Computed properties of Zr4V2CN5 (P3m1)

Zr4V2CN5 was built from Nb4V2CN5 (P3m1; itself made from NbN by substitution) by replacing Nb by Zr.

Structure relaxed by r2SCAN in our DFT code. Also run on that structure: the hybrid HSE06 (our DFT code). Relaxed separately: PBEsol (our DFT code) and the machine-learned potential PET-OMAD-S.

Computing times, on virtual CPUs of a shared Intel Xeon server
Method | k-points | One run
r2SCAN (our DFT code) | 14×14×2 | 1.9 min on 1 CPU
PBEsol (our DFT code) | 14×14×2 | 71 s on 1 CPU
mBEEF (VASP) | 14×14×2 | not given
SCAN (VASP) | 14×14×2 | not given
HSE06 (our DFT code) | 13×13×2 | 78 s on 6 CPUs
PET-OMAD-S | n/a | under 1 s on 1 CPU
PBEsol+DMFT (w2dynamics) | 14×14×2 | not given
One run is the wall time to compute the 12-atom cell from scratch, at fixed geometry with those k-points, plus any analysis of its bands, orbitals and charges, which differs between methods. DMFT's k-points and times are for primitive cells, which can have fewer atoms, and one run covers its bands and all the iterations of its loop.

The formation energy's elemental references include diamond-cubic C. HSE06 tends to make a metal's bands too wide and its moments too large, so a GGA is often nearer to measurement. The density of states is a broadened average over interpolated bands, and can be 20% or more from the value at the Fermi level itself.

The crystal is trigonal (P3m1). Its primitive cell in POSCAR format:
Zr4V2CN5
1.0
3.0739 0 0
-1.5369 2.662 0
0 0 16.1908
C N V Zr
1 5 2 4
Direct
0 0 0.9962
0 0 0.1731
0 0 0.4955
0 0 0.3453
0 0 0.8193
0 0 0.6698
0.3333 0.6667 0.42
0.3333 0.6667 0.7459
0.6667 0.3333 0.256
0.3333 0.6667 0.0833
0.6667 0.3333 0.583
0.6667 0.3333 0.9126

At 0 K, r2SCAN finds no imaginary vibration in a supercell of 600 atoms.

Formation energy (eV/atom): r2SCAN gives −1.327, PBEsol gives −1.322, PET-OMAD-S gives −1.393
Volume per atom (Å³): r2SCAN gives 11.04, PBEsol gives 10.79, PET-OMAD-S gives 10.74
Bulk modulus (GPa): PBEsol gives 266, PET-OMAD-S gives 242
Density of states within 0.4 eV of E_F (states/eV per atom): r2SCAN gives 0.44, HSE06 gives 0.33, PBEsol gives 0.43
Shear modulus (GPa): PBEsol gives 136, PET-OMAD-S gives 125
Debye temperature from elasticity (K): PBEsol gives 659, PET-OMAD-S gives 631

It has no band gap in r2SCAN, and the states at the Fermi level are mainly Zr d and V d. It has none in HSE06 either. Dynamical mean-field theory (PBEsol+DMFT in w2dynamics; U = 5.8 eV and J = 0.64 eV on V d; a static U of 6 eV on N p) describes the paramagnet at 600 K. Such results depend on U and J, and some true Mott insulators stay metals. The paramagnet is a Fermi liquid. It has a mass enhancement of 1.2 and no large unscreened d moment.